Relaxed structures: Mg3CdZn2Se6

One point defect at a time was put into Mg3CdZn2Se6: Mg vacancy (site 2 of 3); Se vacancy (site 2 of 6); Mg-on-Zn antisite (site 2 of 2). The perfect cell has 36 atoms. Its lattice was held, and the atoms relaxed.

Mg3CdZn2Se6 (P3m1), relaxed in r2SCAN (VASP):
{"group": "P3m1", "cell": {"a": 4.155, "c": 20.436}, "sites": [["Cd", "1a", 0, 0, 0.9978], ["Mg", "1a", 0, 0, 0.5003], ["Mg", "1c", "2/3", "1/3", 0.1748], ["Mg", "1c", "2/3", "1/3", 0.8263], ["Se", "1a", 0, 0, 0.3742], ["Se", "1a", 0, 0, 0.8683], ["Se", "1b", "1/3", "2/3", 0.2168], ["Se", "1b", "1/3", "2/3", 0.5426], ["Se", "1c", "2/3", "1/3", 0.0492], ["Se", "1c", "2/3", "1/3", 0.7002], ["Zn", "1b", "1/3", "2/3", 0.3369], ["Zn", "1b", "1/3", "2/3", 0.6627]]}

A neutral Mg vacancy (site 2 of 3) in Mg3CdZn2Se6 (P3m1), 36-atom cell, spin-polarized, relaxed in r2SCAN (VASP):
{"group": "P31m", "cell": {"a": 7.196, "c": 20.436}, "sites": [["Cd", "3c", 0, 0.6707, 0.0078], ["Mg", "1a", 0, 0, 0.8248], ["Mg", "2b", "1/3", "2/3", 0.1701], ["Mg", "2b", "1/3", "2/3", 0.8273], ["Mg", "3c", 0, 0.6665, 0.4981], ["Se", "1a", 0, 0, 0.3011], ["Se", "1a", 0, 0, 0.9503], ["Se", "2b", "1/3", "2/3", 0.2977], ["Se", "2b", "1/3", "2/3", 0.9537], ["Se", "3c", 0, 0.3325, 0.4552], ["Se", "3c", 0, 0.3346, 0.7834], ["Se", "3c", 0, 0.667, 0.6249], ["Se", "3c", 0, 0.6865, 0.1347], ["Zn", "3c", 0, 0.3341, 0.663], ["Zn", "3c", 0, 0.3361, 0.3337]]}

A neutral Mg vacancy (site 2 of 3) in Mg3CdZn2Se6 (P3m1), 36-atom cell, spin-polarized, relaxed in PBEsol (VASP):
{"group": "P31m", "cell": {"a": 7.171, "c": 20.38}, "sites": [["Cd", "3c", 0, 0.6714, 0.0092], ["Mg", "1a", 0, 0, 0.8251], ["Mg", "2b", "1/3", "2/3", 0.1695], ["Mg", "2b", "1/3", "2/3", 0.8286], ["Mg", "3c", 0, 0.6665, 0.4975], ["Se", "1a", 0, 0, 0.2969], ["Se", "1a", 0, 0, 0.9514], ["Se", "2b", "1/3", "2/3", 0.2975], ["Se", "2b", "1/3", "2/3", 0.9559], ["Se", "3c", 0, 0.3324, 0.454], ["Se", "3c", 0, 0.3352, 0.7832], ["Se", "3c", 0, 0.6671, 0.6254], ["Se", "3c", 0, 0.6966, 0.1354], ["Zn", "3c", 0, 0.3316, 0.3324], ["Zn", "3c", 0, 0.3343, 0.6627]]}

A neutral Se vacancy (site 2 of 6) in Mg3CdZn2Se6 (P3m1), 36-atom cell, relaxed in r2SCAN (VASP):
{"group": "P31m", "cell": {"a": 7.196, "c": 20.436}, "sites": [["Cd", "3c", 0, 0.3335, 0.004], ["Mg", "3c", 0, 0.3072, 0.4908], ["Mg", "3c", 0, 0.6641, 0.8235], ["Mg", "3c", 0, 0.6712, 0.1791], ["Se", "1a", 0, 0, 0.782], ["Se", "2b", "1/3", "2/3", 0.4582], ["Se", "2b", "1/3", "2/3", 0.7775], ["Se", "3c", 0, 0.3265, 0.6185], ["Se", "3c", 0, 0.3363, 0.1344], ["Se", "3c", 0, 0.6664, 0.9503], ["Se", "3c", 0, 0.6763, 0.3065], ["Zn", "1a", 0, 0, 0.3694], ["Zn", "1a", 0, 0, 0.6624], ["Zn", "2b", "1/3", "2/3", 0.3372], ["Zn", "2b", "1/3", "2/3", 0.656]]}

A neutral Se vacancy (site 2 of 6) in Mg3CdZn2Se6 (P3m1), 36-atom cell, relaxed in PBEsol (VASP):
{"group": "P31m", "cell": {"a": 7.171, "c": 20.38}, "sites": [["Cd", "3c", 0, 0.3336, 0.0041], ["Mg", "3c", 0, 0.3, 0.49], ["Mg", "3c", 0, 0.6634, 0.8237], ["Mg", "3c", 0, 0.6715, 0.1794], ["Se", "1a", 0, 0, 0.7817], ["Se", "2b", "1/3", "2/3", 0.4588], ["Se", "2b", "1/3", "2/3", 0.7764], ["Se", "3c", 0, 0.3261, 0.6184], ["Se", "3c", 0, 0.3367, 0.134], ["Se", "3c", 0, 0.6665, 0.9513], ["Se", "3c", 0, 0.677, 0.3077], ["Zn", "1a", 0, 0, 0.3674], ["Zn", "1a", 0, 0, 0.662], ["Zn", "2b", "1/3", "2/3", 0.3384], ["Zn", "2b", "1/3", "2/3", 0.6548]]}

A neutral Mg-on-Zn antisite (site 2 of 2) in Mg3CdZn2Se6 (P3m1), 36-atom cell, relaxed in r2SCAN (VASP):
{"group": "P31m", "cell": {"a": 7.196, "c": 20.436}, "sites": [["Cd", "3c", 0, 0.3327, 0.003], ["Mg", "1a", 0, 0, 0.662], ["Mg", "3c", 0, 0.3363, 0.4985], ["Mg", "3c", 0, 0.6656, 0.8266], ["Mg", "3c", 0, 0.6671, 0.1737], ["Se", "1a", 0, 0, 0.4582], ["Se", "1a", 0, 0, 0.7866], ["Se", "2b", "1/3", "2/3", 0.4556], ["Se", "2b", "1/3", "2/3", 0.7836], ["Se", "3c", 0, 0.3336, 0.1322], ["Se", "3c", 0, 0.3449, 0.6243], ["Se", "3c", 0, 0.6659, 0.9519], ["Se", "3c", 0, 0.6676, 0.2995], ["Zn", "1a", 0, 0, 0.3378], ["Zn", "2b", "1/3", "2/3", 0.3357], ["Zn", "2b", "1/3", "2/3", 0.6633]]}

A neutral Mg-on-Zn antisite (site 2 of 2) in Mg3CdZn2Se6 (P3m1), 36-atom cell, relaxed in PBEsol (VASP):
{"group": "P31m", "cell": {"a": 7.171, "c": 20.38}, "sites": [["Cd", "3c", 0, 0.3327, 0.003], ["Mg", "1a", 0, 0, 0.6615], ["Mg", "3c", 0, 0.3364, 0.4986], ["Mg", "3c", 0, 0.6654, 0.8271], ["Mg", "3c", 0, 0.6671, 0.1737], ["Se", "1a", 0, 0, 0.4576], ["Se", "1a", 0, 0, 0.7866], ["Se", "2b", "1/3", "2/3", 0.455], ["Se", "2b", "1/3", "2/3", 0.7832], ["Se", "3c", 0, 0.3336, 0.1314], ["Se", "3c", 0, 0.3468, 0.6246], ["Se", "3c", 0, 0.6659, 0.9528], ["Se", "3c", 0, 0.6675, 0.2999], ["Zn", "1a", 0, 0, 0.3373], ["Zn", "2b", "1/3", "2/3", 0.3355], ["Zn", "2b", "1/3", "2/3", 0.6633]]}
